Relaxed structures: Sr3SnO

In Sr3SnO, every Sn atom was replaced by Si or Ge. Each began in the structure of Sr3SnO, and the atoms and the lattice relaxed within its symmetry.

Sr3SnO (Pm-3m), relaxed in r2SCAN+D3(BJ) (GPAW):
{"group": "Pm-3m", "cell": {"a": 5.127}, "sites": [["O", "1b", 0.5, 0.5, 0.5], ["Sn", "1a", 0, 0, 0], ["Sr", "3c", 0, 0.5, 0.5]]}

Sr3SiO (Pm-3m), unstable to distortion according to a learned potential, relaxed in BEEF-vdW (VASP):
{"group": "Pm-3m", "cell": {"a": 5.074}, "sites": [["O", "1b", 0.5, 0.5, 0.5], ["Si", "1a", 0, 0, 0], ["Sr", "3c", 0, 0.5, 0.5]]}

Sr3SiO (Pm-3m), unstable to distortion according to a learned potential, relaxed in r2SCAN+D3(BJ) (GPAW):
{"group": "Pm-3m", "cell": {"a": 5.018}, "sites": [["O", "1b", 0.5, 0.5, 0.5], ["Si", "1a", 0, 0, 0], ["Sr", "3c", 0, 0.5, 0.5]]}

Sr3SiO (Pm-3m), unstable to distortion according to a learned potential, relaxed in HISS+SOC (our DFT code):
{"group": "Pm-3m", "cell": {"a": 5.017}, "sites": [["O", "1b", 0.5, 0.5, 0.5], ["Si", "1a", 0, 0, 0], ["Sr", "3c", 0, 0.5, 0.5]]}

Sr3GeO (Pm-3m), unstable to distortion according to a learned potential, relaxed in LDA (VASP):
{"group": "Pm-3m", "cell": {"a": 4.948}, "sites": [["Ge", "1a", 0, 0, 0], ["O", "1b", 0.5, 0.5, 0.5], ["Sr", "3c", 0, 0.5, 0.5]]}

Sr3GeO (Pm-3m), unstable to distortion according to a learned potential, relaxed in BEEF-vdW (VASP):
{"group": "Pm-3m", "cell": {"a": 5.102}, "sites": [["Ge", "1a", 0, 0, 0], ["O", "1b", 0.5, 0.5, 0.5], ["Sr", "3c", 0, 0.5, 0.5]]}

Sr3GeO (Pm-3m), unstable to distortion according to a learned potential, relaxed in r2SCAN+D3(BJ) (GPAW):
{"group": "Pm-3m", "cell": {"a": 5.027}, "sites": [["Ge", "1a", 0, 0, 0], ["O", "1b", 0.5, 0.5, 0.5], ["Sr", "3c", 0, 0.5, 0.5]]}

Sr3GeO (Pm-3m), unstable to distortion according to a learned potential, relaxed in HISS+SOC (our DFT code):
{"group": "Pm-3m", "cell": {"a": 5.03}, "sites": [["Ge", "1a", 0, 0, 0], ["O", "1b", 0.5, 0.5, 0.5], ["Sr", "3c", 0, 0.5, 0.5]]}

Sr3GeO (Pm-3m), held on the lattice of Sr3SnO, relaxed in r2SCAN (our DFT code):
{"group": "Pm-3m", "cell": {"a": 5.147}, "sites": [["Ge", "1a", 0, 0, 0], ["O", "1b", 0.5, 0.5, 0.5], ["Sr", "3c", 0, 0.5, 0.5]]}

Sr3GeO (Pm-3m), held on the lattice of Sr3SnO, relaxed in PBEsol (our DFT code):
{"group": "Pm-3m", "cell": {"a": 5.091}, "sites": [["Ge", "1a", 0, 0, 0], ["O", "1b", 0.5, 0.5, 0.5], ["Sr", "3c", 0, 0.5, 0.5]]}

Sr3GeO (Pm-3m), held on the lattice of Sr3SnO, relaxed in LDA (VASP):
{"group": "Pm-3m", "cell": {"a": 5.039}, "sites": [["Ge", "1a", 0, 0, 0], ["O", "1b", 0.5, 0.5, 0.5], ["Sr", "3c", 0, 0.5, 0.5]]}

Sr3GeO (Pm-3m), held on the lattice of Sr3SnO, relaxed in BEEF-vdW (VASP):
{"group": "Pm-3m", "cell": {"a": 5.2}, "sites": [["Ge", "1a", 0, 0, 0], ["O", "1b", 0.5, 0.5, 0.5], ["Sr", "3c", 0, 0.5, 0.5]]}

Sr3GeO (Pm-3m), held on the lattice of Sr3SnO, relaxed in r2SCAN+D3(BJ) (GPAW):
{"group": "Pm-3m", "cell": {"a": 5.127}, "sites": [["Ge", "1a", 0, 0, 0], ["O", "1b", 0.5, 0.5, 0.5], ["Sr", "3c", 0, 0.5, 0.5]]}

Sr3GeO (Pm-3m), held on the lattice of Sr3SnO, relaxed in HSE06 (our DFT code):
{"group": "Pm-3m", "cell": {"a": 5.146}, "sites": [["Ge", "1a", 0, 0, 0], ["O", "1b", 0.5, 0.5, 0.5], ["Sr", "3c", 0, 0.5, 0.5]]}

Sr3GeO (Pm-3m), held on the lattice of Sr3SnO, relaxed in HISS+SOC (our DFT code):
{"group": "Pm-3m", "cell": {"a": 5.132}, "sites": [["Ge", "1a", 0, 0, 0], ["O", "1b", 0.5, 0.5, 0.5], ["Sr", "3c", 0, 0.5, 0.5]]}
